Crystal record: K2Li2ThS4 (C2/m)

The starting structure is a calculated one from the Alexandria database (agm004560027).

How was it computed?
Our DFT code relaxed the cell in r2SCAN, with our DFT code's soft PAW datasets, plane waves to 500 eV, Gaussian smearing of 0.02 eV. That geometry also served for the hybrid HSE06 (our DFT code). A copy was also relaxed with PBEsol (our DFT code).

Computing times, on virtual CPUs of a shared AMD EPYC server
Method | k-points | One run
r2SCAN (our DFT code) | 6×4×6 | 58 s on 1 CPU
PBEsol (our DFT code) | 6×4×6 | 41 s on 1 CPU
r2SCAN+D4+SOC (our DFT code) | 6×4×6 | 84 s on 2 CPUs
DD-r2SCANH (our DFT code) | 4×2×4 | 98 s on 1 CPU
HSE06 (our DFT code) | 4×2×4 | 63 s on 1 CPU
One run is the wall time to compute the 9-atom cell from scratch, at fixed geometry with those k-points, plus any analysis of its bands, orbitals and charges, which differs between methods. One run of DD-r2SCANH (our DFT code) leaves out the run for its permittivity. Semilocal runs correct the energies, forces and stresses of HSE06 (our DFT code) for a coarse k-mesh, and a single run's time leaves them out.

Spin-orbit coupling is left out of the properties listed below, though the crystal holds Th. The formation energy's elemental references include the S8 molecule. The HSE06 k-mesh is coarse, which can put its gap about 0.05 eV off.

Where are the atoms?
The crystal is monoclinic (C2/m). Its primitive cell in POSCAR format:
K2Li2ThS4
1.0
0 4.1523 0
-2.6545 0 7.0507
7.4902 -2.0761 -0.0084
Li S K Th
2 4 2 1
Direct
0.3158 0.0106 0.6316
0.6842 0.9894 0.3684
0.1981 0.1694 0.3962
0.8019 0.8306 0.6038
0.4813 0.2351 0.9626
0.5187 0.7649 0.0374
0.1395 0.5646 0.279
0.8605 0.4354 0.721
0 0 0

What is known of its stability?
At 0 K, r2SCAN finds no imaginary vibration at the zone centre.

What does the calculation predict?
Band gap (eV): r2SCAN gives 3.05, HSE06 gives 3.50, PBEsol gives 2.58
Formation energy (eV/atom): r2SCAN gives −1.829, PBEsol gives −1.600
Volume per atom (Å³): r2SCAN gives 24.36, PBEsol gives 23.60
Mean static permittivity: r2SCAN gives 10.5, PBEsol gives 11.0

In r2SCAN the gap is direct; the valence edge is mainly S p; the conduction edge is mainly Th d. The hybrid DD-r2SCANH in our DFT code disagrees on the band gap, giving 4.47 eV. MS1 in the program VASP has no result, as its relaxation didn't settle in 14 steps.